Relaxed structures: TaCoNi2

Films of TaCoNi2 with (100) faces were cut to different thicknesses. Each has the bulk's composition, and bare surfaces. The in-plane lattice was held at the bulk's, and all atoms relaxed.

TaCoNi2 (I-4m2), relaxed in PBEsol:
{"group": "I-4m2", "cell": {"a": 3.622, "c": 7.215}, "sites": [["Co", "2d", 0, 0.5, 0.75], ["Ni", "2b", 0, 0, 0.5], ["Ni", "2c", 0, 0.5, 0.25], ["Ta", "2a", 0, 0, 0]]}

The (100) surface of TaCoNi2 (I-4m2), 3.6 Å film, relaxed in r2SCAN:
8
Lattice="3.6328 0 0 0 7.24 0 0 0 14.8113" pbc="T T F"
Ni 0 1.644 6.264
Ta 1.816 3.988 6.519
Ni 1.816 7.002 6.641
Co 0 5.466 7.062
Co 1.816 1.846 7.75
Ni 0 3.382 8.17
Ta 0 0.368 8.292
Ni 1.816 5.264 8.547

The (100) surface of TaCoNi2 (I-4m2), 3.6 Å film, relaxed in PBEsol:
8
Lattice="3.6225 0 0 0 7.2152 0 0 0 14.8113" pbc="T T F"
Ni 0 1.669 6.307
Ta 1.811 3.929 6.511
Ni 1.811 7.002 6.638
Co 0 5.439 7.005
Co 1.811 1.831 7.807
Ni 0 3.394 8.173
Ta 0 0.321 8.3
Ni 1.811 5.276 8.504

The (100) surface of TaCoNi2 (I-4m2), 5.4 Å film, relaxed in r2SCAN:
12
Lattice="3.6328 0 0 0 7.24 0 0 0 16.6225" pbc="T T F"
Ta 1.816 3.651 6.51
Ni 1.816 7.231 6.536
Ni 0 1.842 6.622
Co 0 5.356 6.598
Co 1.816 1.922 8.311
Ni 0 3.632 8.311
Ni 1.816 5.348 8.311
Ta 0 7.236 8.311
Ni 0 1.842 10
Co 0 5.356 10.025
Ta 1.816 3.651 10.113
Ni 1.816 7.231 10.086

The (100) surface of TaCoNi2 (I-4m2), 5.4 Å film, relaxed in PBEsol:
12
Lattice="3.6225 0 0 0 7.2152 0 0 0 16.6225" pbc="T T F"
Ta 1.811 3.634 6.513
Ni 1.811 7.205 6.541
Ni 0 1.833 6.62
Co 0 5.347 6.603
Co 1.811 1.917 8.311
Ni 0 3.618 8.311
Ni 1.811 5.328 8.311
Ta 0 7.212 8.311
Ni 0 1.833 10.003
Co 0 5.347 10.019
Ta 1.811 3.634 10.11
Ni 1.811 7.205 10.082

The (100) surface of TaCoNi2 (I-4m2), 7.2 Å film, relaxed in r2SCAN:
16
Lattice="3.6328 0 0 0 7.24 0 0 0 18.4338" pbc="T T F"
Ni 1.816 7.195 6.516
Ni 0 1.837 6.593
Ta 1.816 3.688 6.556
Co 0 5.365 6.585
Co 1.816 1.856 8.263
Ni 0 3.631 8.292
Ta 0 7.223 8.283
Ni 1.816 5.404 8.362
Ni 1.816 0.011 10.142
Ni 0 1.784 10.072
Ta 1.816 3.603 10.151
Co 0 5.476 10.17
Co 1.816 1.745 11.848
Ni 1.816 5.458 11.841
Ta 0 0.068 11.878
Ni 0 3.575 11.918

The (100) surface of TaCoNi2 (I-4m2), 7.2 Å film, relaxed in PBEsol:
16
Lattice="3.6225 0 0 0 7.2152 0 0 0 18.4338" pbc="T T F"
Ni 1.811 7.175 6.523
Ni 0 1.832 6.601
Ta 1.811 3.669 6.555
Co 0 5.35 6.597
Co 1.811 1.853 8.272
Ni 0 3.616 8.293
Ta 0 7.199 8.284
Ni 1.811 5.382 8.359
Ni 1.811 0.008 10.141
Ni 0 1.774 10.074
Ta 1.811 3.592 10.15
Co 0 5.461 10.162
Co 1.811 1.742 11.836
Ni 1.811 5.439 11.833
Ta 0 0.062 11.879
Ni 0 3.568 11.911

The (100) surface of TaCoNi2 (I-4m2), 9.1 Å film, relaxed in r2SCAN:
20
Lattice="3.6328 0 0 0 7.24 0 0 0 20.2451" pbc="T T F"
Ta 1.816 3.688 6.541
Ni 1.816 7.196 6.53
Ni 0 1.828 6.588
Co 0 5.372 6.588
Ta 0 0.002 8.313
Co 1.816 1.851 8.269
Ni 0 3.623 8.272
Ni 1.816 5.399 8.346
Ni 1.816 0.018 10.123
Ni 0 1.819 10.123
Ta 1.816 3.592 10.123
Co 0 5.434 10.123
Ta 0 0.002 11.932
Ni 1.816 5.399 11.899
Co 1.816 1.851 11.976
Ni 0 3.623 11.973
Ni 0 1.828 13.658
Ta 1.816 3.688 13.704
Co 0 5.372 13.657
Ni 1.816 7.196 13.715

The (100) surface of TaCoNi2 (I-4m2), 9.1 Å film, relaxed in PBEsol:
20
Lattice="3.6225 0 0 0 7.2152 0 0 0 20.2451" pbc="T T F"
Ta 1.811 3.669 6.543
Ni 1.811 7.175 6.539
Ni 0 1.822 6.596
Co 0 5.359 6.602
Ta 0 0.002 8.314
Co 1.811 1.849 8.279
Ni 0 3.609 8.275
Ni 1.811 5.376 8.351
Ni 1.811 0.016 10.123
Ni 0 1.811 10.123
Ta 1.811 3.579 10.123
Co 0 5.417 10.123
Ta 0 0.002 11.931
Ni 1.811 5.376 11.894
Co 1.811 1.849 11.966
Ni 0 3.609 11.97
Ni 0 1.822 13.649
Co 0 5.359 13.643
Ta 1.811 3.669 13.702
Ni 1.811 7.175 13.706
